Relaxed structures: Ba2YNbO6

Biaxial strain was applied to Ba2YNbO6 in the (001) plane. Positive strain is tensile. The atoms and the rest of the lattice relaxed, so that the only stress is the imposed one.

Ba2YNbO6 (Fm-3m), -0.75% biaxial strain in the (001) plane, relaxed in r2SCAN (VASP):
{"group": "I4/mmm", "cell": {"a": 5.936, "c": 8.492}, "sites": [["Ba", "4d", 0, 0.5, 0.25], ["Nb", "2b", 0, 0, 0.5], ["O", "4e", 0, 0, 0.2642], ["O", "8h", 0.2363, 0.2363, 0.5], ["Y", "2a", 0, 0, 0]]}

Ba2YNbO6 (Fm-3m), -0.75% biaxial strain in the (001) plane, relaxed in PBE (GPAW):
{"group": "I4/mmm", "cell": {"a": 5.967, "c": 8.537}, "sites": [["Ba", "4d", 0, 0.5, 0.25], ["Nb", "2b", 0, 0, 0.5], ["O", "4e", 0, 0, 0.2642], ["O", "8h", 0.2363, 0.2363, 0.5], ["Y", "2a", 0, 0, 0]]}

Ba2YNbO6 (Fm-3m), +0.75% biaxial strain in the (001) plane, relaxed in r2SCAN (VASP):
{"group": "I4/mmm", "cell": {"a": 6.026, "c": 8.427}, "sites": [["Ba", "4d", 0, 0.5, 0.25], ["Nb", "2b", 0, 0, 0.5], ["O", "4e", 0, 0, 0.264], ["O", "8h", 0.2355, 0.2355, 0.5], ["Y", "2a", 0, 0, 0]]}

Ba2YNbO6 (Fm-3m), +0.75% biaxial strain in the (001) plane, relaxed in PBE (GPAW):
{"group": "I4/mmm", "cell": {"a": 6.057, "c": 8.47}, "sites": [["Ba", "4d", 0, 0.5, 0.25], ["Nb", "2b", 0, 0, 0.5], ["O", "4e", 0, 0, 0.264], ["O", "8h", 0.2355, 0.2355, 0.5], ["Y", "2a", 0, 0, 0]]}

Ba2YNbO6 (Fm-3m), +1.5% biaxial strain in the (001) plane, relaxed in r2SCAN (VASP):
{"group": "I4/mmm", "cell": {"a": 6.071, "c": 8.397}, "sites": [["Ba", "4d", 0, 0.5, 0.25], ["Nb", "2b", 0, 0, 0.5], ["O", "4e", 0, 0, 0.2639], ["O", "8h", 0.235, 0.235, 0.5], ["Y", "2a", 0, 0, 0]]}

Ba2YNbO6 (Fm-3m), +1.5% biaxial strain in the (001) plane, relaxed in PBE (GPAW):
{"group": "I4/mmm", "cell": {"a": 6.103, "c": 8.439}, "sites": [["Ba", "4d", 0, 0.5, 0.25], ["Nb", "2b", 0, 0, 0.5], ["O", "4e", 0, 0, 0.2638], ["O", "8h", 0.2351, 0.2351, 0.5], ["Y", "2a", 0, 0, 0]]}

Ba2YNbO6 (Fm-3m), +1.5% biaxial strain in the (001) plane, other dimensions held, relaxed in r2SCAN (VASP):
{"group": "I4/mmm", "cell": {"a": 6.071, "c": 8.459}, "sites": [["Ba", "4d", 0, 0.5, 0.25], ["Nb", "2b", 0, 0, 0.5], ["O", "4e", 0, 0, 0.2642], ["O", "8h", 0.235, 0.235, 0.5], ["Y", "2a", 0, 0, 0]]}

Ba2YNbO6 (Fm-3m), +1.5% biaxial strain in the (001) plane, other dimensions held, relaxed in PBE (GPAW):
{"group": "I4/mmm", "cell": {"a": 6.103, "c": 8.503}, "sites": [["Ba", "4d", 0, 0.5, 0.25], ["Nb", "2b", 0, 0, 0.5], ["O", "4e", 0, 0, 0.2642], ["O", "8h", 0.235, 0.235, 0.5], ["Y", "2a", 0, 0, 0]]}
